Tetragonal ReTcO6 from first principles

The starting structure is that of ReO3 (P4/mbm), with half of the Re replaced by Tc in one ordered arrangement.

Method
We optimised the atoms and lattice with plane-wave PBEsol in VASP, keeping the symmetry. For comparison we relaxed it with the machine-learned potential PET-OMat-S.

Computing times, on virtual CPUs of a shared server
Method | k-points | One run
PBEsol (VASP) | 8×8×11 | 4.2 min on 2 CPUs
LAK (VASP) | 8×8×11 | 11 min on 2 CPUs
PET-OMat-S | n/a | under 1 s on 1 CPU
One run is the wall time to compute the 8-atom cell from scratch, at fixed geometry with those k-points, plus any analysis of its bands, orbitals and charges, which differs between methods.

The density of states is a broadened average over interpolated bands, and can be 20% or more from the value at the Fermi level itself.

Structure
data_ReTcO6
_symmetry_space_group_name_H-M 'P4/mmm'
_symmetry_Int_Tables_number 123
_cell_length_a 5.296
_cell_length_b 5.296
_cell_length_c 3.745
_cell_angle_alpha 90
_cell_angle_beta 90
_cell_angle_gamma 90
loop_
_atom_site_label
_atom_site_fract_x
_atom_site_fract_y
_atom_site_fract_z
O1 0.2501 0.2501 0.5
O2 0.5 0.5 0
O3 0 0 0
Tc1 0.5 0.5 0.5
Re1 0 0 0.5

Properties
Property | Method and value
Formation energy (eV/atom) | PBEsol gives −1.593
Volume per atom (Å³) | PBEsol gives 13.13, PET-OMat-S gives 13.40
Bulk modulus (GPa) | PET-OMat-S gives 222
Density of states at E_F (states/eV per atom) | PBEsol gives 0.25
Shear modulus (GPa) | PET-OMat-S gives 120
Highest phonon at Γ (cm⁻¹) | PET-OMat-S gives 848

It has no band gap in PBEsol, and the states at the Fermi level are mainly Tc d and O p.

Stability
At 0 K, local-orbital optB88-vdW in the program SIESTA finds it unstable, with imaginary vibration at the zone centre (down to 70i cm⁻¹).